Crystal record: Na4IF3 (Pm-3m)

Na4IF3 was built from NaI (Fm-3m) by replacing 75% of the I by F in an ordered pattern.

How was it computed?
Structure relaxed by PBEsol in the program VASP. Also run on that structure: the hybrid HSE06@PBE (GPAW). Relaxed separately: the machine-learned potential PET-OMAD-S.

Computing times, on virtual CPUs of a shared Intel Xeon server
Method | k-points | One run
PBEsol (VASP) | 4×4×4 | not given
r2SCAN (VASP) | 4×4×4 | not given
HSE06@PBE (GPAW) | 2×2×2 | 41 s on 2 CPUs
PET-OMAD-S | n/a | under 1 s on 1 CPU
One run is the wall time to compute the 8-atom cell from scratch, at fixed geometry with those k-points, plus any analysis of its bands, orbitals and charges, which differs between methods.

A machine-learned potential finds that this structure, once disturbed, distorts and gains at least 216 meV per atom. Spin-orbit coupling is left out of the properties listed below, though the crystal holds I. The formation energy's elemental references include the I2 molecule.

Where are the atoms?
The crystal is cubic (Pm-3m). Its primitive cell in extended XYZ format, in Å:
8
Lattice="5.4104 0 0 0 5.4104 0 0 0 5.4104" pbc="T T T"
Na 0 0 0
Na 0 2.705 2.705
Na 2.705 0 2.705
Na 2.705 2.705 0
F 2.705 2.705 2.705
F 2.705 0 0
F 0 2.705 0
I 0 0 2.705

What does the calculation predict?
Property | Method and value
Band gap (eV) | PBEsol gives 4.50, HSE06@PBE gives 6.18
Formation energy (eV/atom) | PBEsol gives −2.045
Volume per atom (Å³) | PBEsol gives 19.80, PET-OMAD-S gives 19.96
Bulk modulus (GPa) | PBEsol gives 27, PET-OMAD-S gives 29
Harmonic-mean electron mass (m_e) | PBEsol gives 0.446
Harmonic-mean hole mass (m_e) | PBEsol gives 1.41

In PBEsol the gap is direct in this ordered cell; the valence edge is mainly F p and I p; the conduction edge is mainly Na s.

What is known of its stability?
At 0 K, PBEsol finds it unstable, with imaginary vibration at the zone centre (down to 143i cm⁻¹).